Relaxed structures: InGaPSb

The amount of Ge in InGaPSb was varied, by putting it in place of one Ga atom in cells of 36 and 16 atoms. In each cell the atoms and the lattice relaxed.

InGaPSb (P3m1), relaxed in r2SCAN+SOC (our DFT code):
{"group": "P3m1", "cell": {"a": 4.24, "c": 6.99}, "sites": [["Ga", "1a", 0, 0, 0.4909], ["In", "1c", "2/3", "1/3", 0.0317], ["P", "1a", 0, 0, 0.1511], ["Sb", "1c", "2/3", "1/3", 0.6263]]}

Ge substituting for Ga in InGaPSb (P3m1), 11.1% Ge, relaxed in r2SCAN (our DFT code):
{"group": "R3m", "cell": {"a": 12.792, "c": 20.923}, "sites": [["Ga", "3a", 0, 0, 0.0527], ["Ga", "3a", 0, 0, 0.7188], ["Ga", "18c", 0.001, 0.3321, 0.7187], ["Ge", "3a", 0, 0, 0.3872], ["In", "9b", 0.2217, 0.4433, 0.9008], ["In", "9b", 0.2218, 0.1109, 0.9001], ["In", "9b", 0.2222, 0.1111, 0.5666], ["P", "3a", 0, 0, 0.2728], ["P", "3a", 0, 0, 0.605], ["P", "3a", 0, 0, 0.9393], ["P", "18c", 0.0003, 0.333, 0.6054], ["Sb", "9b", 0.2201, 0.4402, 0.0969], ["Sb", "9b", 0.2215, 0.1108, 0.0981], ["Sb", "9b", 0.2217, 0.1108, 0.7642]]}

Ge substituting for Ga in InGaPSb (P3m1), 11.1% Ge, relaxed in PBEsol (our DFT code):
{"group": "R3m", "cell": {"a": 12.747, "c": 20.802}, "sites": [["Ga", "3a", 0, 0, 0.3855], ["Ga", "3a", 0, 0, 0.7194], ["Ga", "18c", 0.0008, 0.3315, 0.3854], ["Ge", "3a", 0, 0, 0.0544], ["In", "9b", 0.2216, 0.4433, 0.5676], ["In", "9b", 0.2217, 0.1108, 0.5669], ["In", "9b", 0.2219, 0.1109, 0.2334], ["P", "3a", 0, 0, 0.2713], ["P", "3a", 0, 0, 0.6056], ["P", "3a", 0, 0, 0.9395], ["P", "18c", 0.0004, 0.3341, 0.9383], ["Sb", "9b", 0.22, 0.4399, 0.7635], ["Sb", "9b", 0.2214, 0.1107, 0.7648], ["Sb", "9b", 0.2215, 0.1107, 0.4311]]}

Ge substituting for Ga in InGaPSb (P3m1), 11.1% Ge, relaxed in BEEF-vdW (VASP):
{"group": "R3m", "cell": {"a": 13.01, "c": 21.269}, "sites": [["Ga", "3a", 0, 0, 0.0528], ["Ga", "3a", 0, 0, 0.7186], ["Ga", "18c", 0.0003, 0.3312, 0.7184], ["Ge", "3a", 0, 0, 0.3873], ["In", "9b", 0.2215, 0.4429, 0.9008], ["In", "9b", 0.2215, 0.1108, 0.9004], ["In", "9b", 0.2218, 0.1109, 0.567], ["P", "3a", 0, 0, 0.2731], ["P", "3a", 0, 0, 0.6049], ["P", "3a", 0, 0, 0.9394], ["P", "18c", 0.0002, 0.3341, 0.2719], ["Sb", "9b", 0.2201, 0.4402, 0.0969], ["Sb", "9b", 0.2214, 0.1107, 0.7643], ["Sb", "9b", 0.2218, 0.1109, 0.0978]]}

Ge substituting for Ga in InGaPSb (P3m1), 11.1% Ge, relaxed in r2SCAN+SOC (our DFT code):
{"group": "R3m", "cell": {"a": 12.789, "c": 20.92}, "sites": [["Ga", "3a", 0, 0, 0.3854], ["Ga", "3a", 0, 0, 0.7194], ["Ga", "18c", 0.001, 0.3321, 0.3854], ["Ge", "3a", 0, 0, 0.0538], ["In", "9b", 0.2217, 0.4433, 0.5674], ["In", "9b", 0.2218, 0.1109, 0.5667], ["In", "9b", 0.2222, 0.1111, 0.2332], ["P", "3a", 0, 0, 0.2716], ["P", "3a", 0, 0, 0.6059], ["P", "3a", 0, 0, 0.9394], ["P", "18c", 0.0003, 0.334, 0.9387], ["Sb", "9b", 0.2201, 0.4401, 0.7636], ["Sb", "9b", 0.2216, 0.1108, 0.7648], ["Sb", "9b", 0.2217, 0.1109, 0.4309]]}

Ge substituting for Ga in InGaPSb (P3m1), 11.1% Ge, relaxed in HSE06 (our DFT code):
{"group": "R3m", "cell": {"a": 12.797, "c": 20.881}, "sites": [["Ga", "3a", 0, 0, 0.0527], ["Ga", "3a", 0, 0, 0.7187], ["Ga", "18c", 0.0011, 0.3319, 0.7187], ["Ge", "3a", 0, 0, 0.3875], ["In", "9b", 0.2217, 0.4434, 0.9012], ["In", "9b", 0.2218, 0.1109, 0.9002], ["In", "9b", 0.222, 0.111, 0.5667], ["P", "3a", 0, 0, 0.2727], ["P", "3a", 0, 0, 0.6045], ["P", "3a", 0, 0, 0.9388], ["P", "18c", 0.0004, 0.3341, 0.2716], ["Sb", "9b", 0.22, 0.4401, 0.097], ["Sb", "9b", 0.2216, 0.1108, 0.7644], ["Sb", "9b", 0.2216, 0.1108, 0.0983]]}

Ge substituting for Ga in InGaPSb (P3m1), 11.1% Ge, relaxed in LDA (SIESTA):
{"group": "R3m", "cell": {"a": 12.684, "c": 20.684}, "sites": [["Ga", "3a", 0, 0, 0.3858], ["Ga", "3a", 0, 0, 0.7197], ["Ga", "18c", 0.001, 0.3316, 0.3857], ["Ge", "3a", 0, 0, 0.0545], ["In", "9b", 0.2216, 0.4431, 0.5674], ["In", "9b", 0.2217, 0.1108, 0.5667], ["In", "9b", 0.222, 0.111, 0.2332], ["P", "3a", 0, 0, 0.2712], ["P", "3a", 0, 0, 0.6055], ["P", "3a", 0, 0, 0.9387], ["P", "18c", 0.0003, 0.3341, 0.9382], ["Sb", "9b", 0.2196, 0.4391, 0.7638], ["Sb", "9b", 0.2215, 0.1107, 0.4311], ["Sb", "9b", 0.2215, 0.1107, 0.7649]]}

Ge substituting for Ga in InGaPSb (P3m1), 25% Ge, relaxed in r2SCAN (our DFT code):
16
Lattice="-3.7013 -2.1364 -6.9495 3.7009 2.1372 -6.9495 7.4096 -4.2864 0.0004" pbc="T T T"
Ga 4.95 -4.301 -10.534
Ga 1.206 -2.146 -10.509
Sb 2.508 -0.071 -9.568
Sb 6.097 -2.147 -9.548
In 2.481 -4.273 -6.698
In -1.235 -2.134 -6.68
In 6.161 -2.148 -6.698
In 2.473 -0.01 -6.736
P 8.645 -2.152 -5.951
P 4.941 -4.284 -5.873
P 1.24 -2.137 -5.923
P 4.931 -0.006 -5.923
Ga 1.256 -2.118 -3.559
Ge 4.944 -4.289 -3.467
Sb 6.214 -2.08 -2.599
Sb 2.461 0.011 -2.584

Ge substituting for Ga in InGaPSb (P3m1), 25% Ge, relaxed in PBEsol (our DFT code):
16
Lattice="-3.6887 -2.1289 -6.9057 3.6881 2.1301 -6.9057 7.3796 -4.2639 0.0007" pbc="T T T"
Ga 4.933 -4.285 -10.48
Ga 1.192 -2.138 -10.447
Sb 6.064 -2.139 -9.485
Sb 2.501 -0.073 -9.513
In 2.464 -0.008 -6.697
In 2.476 -4.253 -6.649
In -1.233 -2.123 -6.624
In 6.134 -2.141 -6.649
P 1.237 -2.126 -5.899
P 8.611 -2.137 -5.933
P 4.911 -0.005 -5.899
P 4.92 -4.262 -5.823
Ga 1.256 -2.102 -3.542
Ge 4.92 -4.263 -3.422
Sb 6.198 -2.063 -2.58
Sb 2.45 0.015 -2.558

Ge substituting for Ga in InGaPSb (P3m1), 25% Ge, relaxed in BEEF-vdW (VASP):
16
Lattice="-3.7669 -2.1783 -7.0882 3.7699 2.1731 -7.0882 7.5304 -4.3403 -0.0033" pbc="T T T"
Ga 5.036 -4.372 -10.753
Ga 1.23 -2.181 -10.727
Sb 2.551 -0.066 -9.753
Sb 6.205 -2.184 -9.737
In 2.514 -0.004 -6.86
In 2.514 -4.336 -6.827
In -1.258 -2.173 -6.818
In 6.266 -2.169 -6.827
P 8.789 -2.169 -6.067
P 5.019 -4.342 -6
P 1.256 -2.165 -6.04
P 5.015 0.005 -6.04
Ge 5.02 -4.344 -3.558
Ga 1.273 -2.153 -3.639
Sb 6.324 -2.112 -2.649
Sb 2.511 0.003 -2.638

Ge substituting for Ga in InGaPSb (P3m1), 25% Ge, relaxed in r2SCAN+SOC (our DFT code):
16
Lattice="-3.7006 -2.1363 -6.9511 3.7004 2.1367 -6.9511 7.4066 -4.2827 0.0002" pbc="T T T"
Ga 4.948 -4.298 -10.536
Ga 1.206 -2.145 -10.512
Sb 2.508 -0.071 -9.567
Sb 6.094 -2.146 -9.549
In 2.479 -4.27 -6.701
In -1.235 -2.134 -6.685
In 6.159 -2.146 -6.701
In 2.472 -0.009 -6.736
P 8.641 -2.149 -5.951
P 4.939 -4.281 -5.877
P 1.239 -2.135 -5.924
P 4.93 -0.004 -5.924
Ga 1.254 -2.117 -3.561
Ge 4.941 -4.286 -3.469
Sb 6.212 -2.078 -2.598
Sb 2.461 0.011 -2.585

Ge substituting for Ga in InGaPSb (P3m1), 25% Ge, relaxed in LDA (SIESTA):
16
Lattice="-3.6717 -2.1185 -6.8638 3.6706 2.1206 -6.8638 7.3498 -4.252 0.0012" pbc="T T T"
Ga 4.913 -4.27 -10.412
Ga 1.187 -2.13 -10.378
Sb 6.03 -2.131 -9.424
Sb 2.495 -0.083 -9.449
In 2.454 -0.011 -6.656
In 2.466 -4.237 -6.612
In -1.227 -2.113 -6.589
In 6.107 -2.134 -6.612
P 1.232 -2.12 -5.864
P 8.575 -2.135 -5.901
P 4.891 -0.007 -5.864
P 4.9 -4.249 -5.801
Ga 1.252 -2.094 -3.514
Ge 4.903 -4.253 -3.395
Sb 6.173 -2.05 -2.56
Sb 2.439 0.015 -2.541
